Relaxed structures: PbCl2

Films of PbCl2 with (001) faces were cut to different thicknesses. Each has the bulk's composition, and bare surfaces. The in-plane lattice was held at the bulk's, and all atoms relaxed.

The (001) surface of PbCl2 (Pnma), 5.0 Å film, relaxed in HSE06 (VASP):
6
Lattice="7.9297 0 0 0 4.1802 0 0 0 16.972" pbc="T T F"
Cl 5.143 3.135 6.502
Cl 0.291 1.045 7.55
Pb 2.553 3.135 8.31
Pb 6.518 3.135 8.662
Cl 4.255 1.045 9.422
Cl 1.179 3.135 10.47

The (001) surface of PbCl2 (Pnma), 5.0 Å film, relaxed in PBEsol (VASP):
6
Lattice="7.6714 0 0 0 4.0914 0 0 0 16.972" pbc="T T F"
Cl 4.945 3.069 6.533
Cl 0.304 1.023 7.508
Pb 2.478 3.069 8.223
Pb 6.313 3.069 8.749
Cl 4.14 1.023 9.464
Cl 1.109 3.069 10.439

The (001) surface of PbCl2 (Pnma), 5.0 Å film, relaxed in r2SCAN (VASP):
6
Lattice="7.8215 0 0 0 4.1611 0 0 0 16.972" pbc="T T F"
Cl 5.086 3.121 6.518
Cl 0.284 1.04 7.539
Pb 2.509 3.121 8.242
Pb 6.419 3.121 8.73
Cl 4.194 1.04 9.433
Cl 1.175 3.121 10.454

The (001) surface of PbCl2 (Pnma), 14.9 Å film, relaxed in HSE06 (VASP):
18
Lattice="7.9297 0 0 0 4.1802 0 0 0 26.9356" pbc="T T F"
Cl 5.15 3.135 6.574
Cl 0.215 1.045 7.713
Pb 2.811 3.135 7.777
Pb 6.723 3.135 9.092
Cl 3.936 1.045 9.191
Cl 1.353 3.135 10.434
Cl 6.603 1.045 11.31
Pb 1.166 1.045 12.557
Cl 3.82 3.135 12.957
Cl 7.785 3.135 13.979
Pb 5.13 1.045 14.379
Cl 2.638 1.045 15.626
Cl 5.318 3.135 16.501
Cl 7.901 1.045 17.744
Pb 2.758 3.135 17.843
Cl 4.18 1.045 19.223
Pb 6.776 3.135 19.158
Cl 1.185 3.135 20.362

The (001) surface of PbCl2 (Pnma), 14.9 Å film, relaxed in PBEsol (VASP):
18
Lattice="7.6714 0 0 0 4.0914 0 0 0 26.9356" pbc="T T F"
Cl 4.978 3.069 6.713
Cl 0.199 1.023 7.836
Pb 2.601 3.069 7.913
Pb 6.359 3.069 9.238
Cl 3.832 1.023 9.352
Cl 1.314 3.069 10.516
Cl 6.39 1.023 11.448
Pb 1.322 1.023 12.63
Cl 3.746 3.069 12.878
Cl 7.582 3.069 14.058
Pb 5.158 1.023 14.305
Cl 2.555 1.023 15.487
Cl 5.149 3.069 16.42
Cl 7.667 1.023 17.584
Pb 2.523 3.069 17.697
Pb 6.437 3.069 19.023
Cl 4.035 1.023 19.099
Cl 1.142 3.069 20.223

The (001) surface of PbCl2 (Pnma), 14.9 Å film, relaxed in r2SCAN (VASP):
18
Lattice="7.8215 0 0 0 4.1611 0 0 0 26.9356" pbc="T T F"
Cl 5.066 3.121 6.675
Cl 0.172 1.04 7.817
Pb 2.689 3.121 7.871
Pb 6.525 3.121 9.212
Cl 3.872 1.04 9.309
Cl 1.328 3.121 10.495
Cl 6.528 1.04 11.436
Pb 1.315 1.04 12.627
Cl 3.847 3.121 12.875
Cl 7.758 3.121 14.061
Pb 5.226 1.04 14.309
Cl 2.617 1.04 15.499
Cl 5.239 3.121 16.44
Cl 7.783 1.04 17.626
Pb 2.614 3.121 17.724
Cl 4.083 1.04 19.119
Pb 6.6 3.121 19.064
Cl 1.155 3.121 20.261

The (001) surface of PbCl2 (Pnma), 19.9 Å film, relaxed in HSE06 (VASP):
24
Lattice="7.9297 0 0 0 4.1802 0 0 0 31.9174" pbc="T T F"
Cl 5.139 3.135 6.545
Cl 0.201 1.045 7.687
Pb 2.802 3.135 7.747
Pb 6.709 3.135 9.069
Cl 3.931 1.045 9.163
Cl 1.35 3.135 10.394
Cl 6.614 1.045 11.287
Pb 1.203 1.045 12.51
Cl 3.869 3.135 12.88
Cl 7.81 3.135 13.939
Pb 5.191 1.045 14.312
Cl 2.621 1.045 15.473
Cl 5.309 3.135 16.445
Pb 2.739 3.135 17.605
Cl 0.12 1.045 17.979
Cl 4.061 1.045 19.037
Pb 6.727 3.135 19.407
Cl 1.316 3.135 20.631
Cl 6.58 1.045 21.523
Pb 1.22 1.045 22.848
Cl 3.999 3.135 22.754
Pb 5.128 1.045 24.17
Cl 7.729 3.135 24.23
Cl 2.791 1.045 25.372

The (001) surface of PbCl2 (Pnma), 19.9 Å film, relaxed in PBEsol (VASP):
24
Lattice="7.6714 0 0 0 4.0914 0 0 0 31.9174" pbc="T T F"
Cl 4.936 3.069 6.713
Cl 0.158 1.023 7.84
Pb 2.559 3.069 7.908
Pb 6.316 3.069 9.244
Cl 3.791 1.023 9.351
Cl 1.279 3.069 10.511
Cl 6.357 1.023 11.45
Pb 1.303 1.023 12.61
Cl 3.721 3.069 12.9
Cl 7.563 3.069 14.052
Pb 5.156 1.023 14.34
Cl 2.515 1.023 15.464
Cl 5.157 3.069 16.454
Pb 2.516 3.069 17.577
Cl 0.108 1.023 17.865
Cl 3.95 1.023 19.018
Pb 6.368 3.069 19.307
Cl 1.314 3.069 20.467
Cl 6.393 1.023 21.407
Cl 3.881 3.069 22.567
Pb 1.356 1.023 22.673
Pb 5.112 1.023 24.009
Cl 7.513 3.069 24.078
Cl 2.735 1.023 25.204

The (001) surface of PbCl2 (Pnma), 19.9 Å film, relaxed in r2SCAN (VASP):
24
Lattice="7.8215 0 0 0 4.1611 0 0 0 31.9174" pbc="T T F"
Cl 5.05 3.121 6.654
Cl 0.153 1.04 7.799
Pb 2.672 3.121 7.846
Pb 6.504 3.121 9.198
Cl 3.858 1.04 9.287
Cl 1.317 3.121 10.471
Cl 6.517 1.04 11.418
Pb 1.31 1.04 12.588
Cl 3.848 3.121 12.878
Cl 7.753 3.121 14.042
Pb 5.239 1.04 14.332
Cl 2.588 1.04 15.457
Cl 5.233 3.121 16.46
Pb 2.582 3.121 17.586
Cl 0.068 1.04 17.875
Cl 3.973 1.04 19.039
Pb 6.512 3.121 19.33
Cl 1.304 3.121 20.5
Cl 6.504 1.04 21.446
Cl 3.964 3.121 22.631
Pb 1.318 1.04 22.72
Pb 5.149 1.04 24.071
Cl 7.668 3.121 24.118
Cl 2.772 1.04 25.263
